Relaxed structures: SrPd2As2

Films of SrPd2As2 with (100) faces were cut to different thicknesses. Each has the bulk's composition, and bare surfaces. Indices refer to the conventional cell of the ordered crystal (I4/mmm). The in-plane lattice was held at the bulk's, and all atoms relaxed.

The (100) surface of SrPd2As2 (I4/mmm), 4.4 Å film, relaxed in PBEsol (VASP):
10
Lattice="10.2225 0 0 0 4.3606 0 0 0 15.1828" pbc="T T F"
As 1.33 2.18 6.359
As 8.892 2.18 6.359
Sr 5.111 2.18 6.586
Pd 2.353 0 6.78
Pd 7.869 0 6.78
Pd 2.758 2.18 8.403
Pd 7.465 2.18 8.403
Sr 0 0 8.597
As 3.781 0 8.824
As 6.442 0 8.824

The (100) surface of SrPd2As2 (I4/mmm), 6.5 Å film, relaxed in PBEsol (VASP):
15
Lattice="10.2225 0 0 0 4.3606 0 0 0 17.3656" pbc="T T F"
As 1.262 2.18 6.345
As 8.961 2.18 6.345
Sr 5.111 2.18 6.613
Pd 2.329 0 6.732
Pd 7.894 0 6.732
Sr 0 0 8.683
As 3.784 0 8.683
As 6.439 0 8.683
Pd 2.522 2.18 8.683
Pd 7.7 2.18 8.683
Pd 2.329 0 10.634
Pd 7.894 0 10.634
Sr 5.111 2.18 10.753
As 1.262 2.18 11.02
As 8.961 2.18 11.02

The (100) surface of SrPd2As2 (I4/mmm), 8.7 Å film, relaxed in PBEsol (VASP):
20
Lattice="10.2225 0 0 0 4.3606 0 0 0 19.5485" pbc="T T F"
As 1.285 2.18 6.286
As 8.938 2.18 6.286
Sr 5.111 2.18 6.61
Pd 2.318 0 6.729
Pd 7.905 0 6.729
Pd 2.58 2.18 8.477
Pd 7.643 2.18 8.477
Sr 0 0 8.723
As 3.768 0 8.751
As 6.455 0 8.751
As 1.344 2.18 10.797
Sr 5.111 2.18 10.826
As 8.879 2.18 10.797
Pd 2.531 0 11.071
Pd 7.691 0 11.071
Pd 2.793 2.18 12.82
Pd 7.429 2.18 12.82
Sr 0 0 12.938
As 3.827 0 13.263
As 6.396 0 13.263
